Monoclinic SrCaSn4 from first principles

This crystal was derived from BaSi2 (P-3m1) by replacing 50% of the Ba by Sr in an ordered pattern, then replacing Si by Sn, then replacing Ba by Ca.

Method
Structure relaxed by r2SCAN in the program VASP. Relaxed separately: PBEsol (VASP) and the machine-learned potential MACE-MPA-0.

Computing times, on virtual CPUs of a shared Intel Xeon server
Method | k-points | One run
r2SCAN (VASP) | 6×8×4 | not given
r2SCAN (GPAW) | 6×8×4 | 2.6 min on 8 CPUs
PBEsol (VASP) | 6×8×4 | not given
HSE06 (VASP) | 6×8×4 | not given
MACE-MPA-0 | n/a | under 1 s on 1 CPU
One run is the wall time to compute the 6-atom cell from scratch, at fixed geometry with those k-points, plus any analysis of its bands, orbitals and charges, which differs between methods. HSE06 (VASP) takes its exact exchange from every second k-point along each axis.

In a related crystal, the density of states at E_F still moved on a denser k-mesh. The density of states is a broadened average over interpolated bands, and can be 20% or more from the value at the Fermi level itself.

Structure
The crystal is monoclinic (P2/m). Its primitive cell in JSON:
{"lattice_angstrom": [[0.0, 0.0123, 5.3649], [-4.5398, 0.0, 0.0], [0.0, -7.8323, -0.0146]], "species": ["Sn", "Sn", "Sn", "Sn", "Sr", "Ca"], "fractional": [[0.3695, 0.0, 0.6599], [0.3956, 0.5, 0.173], [0.6044, 0.5, 0.827], [0.6305, 0.0, 0.3401], [0.0, 0.0, 0.0], [0.0, 0.5, 0.5]]}

Properties
Property | Method and value
Formation energy (eV/atom) | r2SCAN gives −0.540, PBEsol gives −0.509, MACE-MPA-0 gives −0.469
Volume per atom (Å³) | r2SCAN gives 31.79, PBEsol gives 30.67, MACE-MPA-0 gives 31.20
Bulk modulus (GPa) | MACE-MPA-0 gives 36
Density of states at E_F (states/eV per atom) | r2SCAN gives 0.10, PBEsol gives 0.15

It has no band gap in r2SCAN, and the states at the Fermi level are mainly Sn p and Sn s. It has none in HSE06 either.

Stability
At 0 K, local-orbital WC in the program SIESTA finds no imaginary vibration at the zone centre, though MACE-MPA-0 finds a vibration that is very soft or unstable.